Crystal record: Ba2PbS3 (P-3m1)

Ba2PbS3 was built from Ba2CaS3 (P-3m1) by replacing Ca by Pb.

VASP relaxed the cell in r2SCAN, with PBE PAW potentials (S, Ba_sv_GW, Pb_d), a 520 eV cutoff, Gaussian smearing of 0.02 eV. A copy was also relaxed with the hybrid HSE06 (VASP) and PBEsol (VASP).

Computing times, on virtual CPUs of a shared AMD EPYC server
Method | k-points | One run
r2SCAN (VASP) | 7×7×3 | not given
r2SCAN (GPAW) | 7×7×3 | 2.9 min on 2 CPUs
PBEsol (VASP) | 7×7×3 | not given
GLLB-SC (GPAW) | 7×7×3 | 1.8 min on 2 CPUs
TASK (GPAW) | 7×7×3 | 2.1 min on 2 CPUs
DD-r2SCANH (VASP) | 4×4×2 | not given
HSE06 (VASP) | 4×4×2 | not given
One run is the wall time to compute the 6-atom cell from scratch, at fixed geometry with those k-points, plus any analysis of its bands, orbitals and charges, which differs between methods. One run of DD-r2SCANH (VASP) leaves out the run for its permittivity. Semilocal runs correct the energies, forces and stresses of HSE06 (VASP) for a coarse k-mesh, and a single run's time leaves them out.

Spin-orbit coupling is left out of the properties listed below, though the crystal holds Pb. The formation energy's elemental references include the S8 molecule. The HSE06 k-mesh is coarse, which can put its gap about 0.05 eV off.

data_Ba2PbS3
_symmetry_space_group_name_H-M 'P-3m1'
_symmetry_Int_Tables_number 164
_cell_length_a 4.448
_cell_length_b 4.448
_cell_length_c 10.815
_cell_angle_alpha 90
_cell_angle_beta 90
_cell_angle_gamma 120
loop_
_atom_site_label
_atom_site_fract_x
_atom_site_fract_y
_atom_site_fract_z
S1 0 0 0.5
S2 0.6667 0.3333 0.155
Pb1 0 0 0
Ba1 0.3333 0.6667 0.3254

Ba has 6 S at 3.16 to 3.19 Å; Pb has 6 S at 3.07 Å.

Property | r2SCAN | HSE06 | PBEsol
Band gap (eV) | 2.42 | 2.83 | 1.96
Formation energy (eV/atom) | −1.832 | −1.700 | −1.603
Volume per atom (Å³) | 30.88 | 30.68 | 29.65
Bulk modulus (GPa) | 49 | n/a | 51
Harmonic-mean electron mass (m_e) | 0.395 | 0.372 | 0.342
Shear modulus (GPa) | 26 | n/a | 26

In r2SCAN the gap is direct; the valence edge is mainly S p; the conduction edge is mainly Pb p and S s. GLLB-SC in the program GPAW disagrees on the band gap, giving 3.76 eV. TASK in the program GPAW disagrees on the harmonic-mean electron mass, giving 0.511 m_e.

At 0 K, PBEsol finds no imaginary vibration at the zone centre, though the machine-learned potential SevenNet-0 finds a vibration that is very soft or unstable.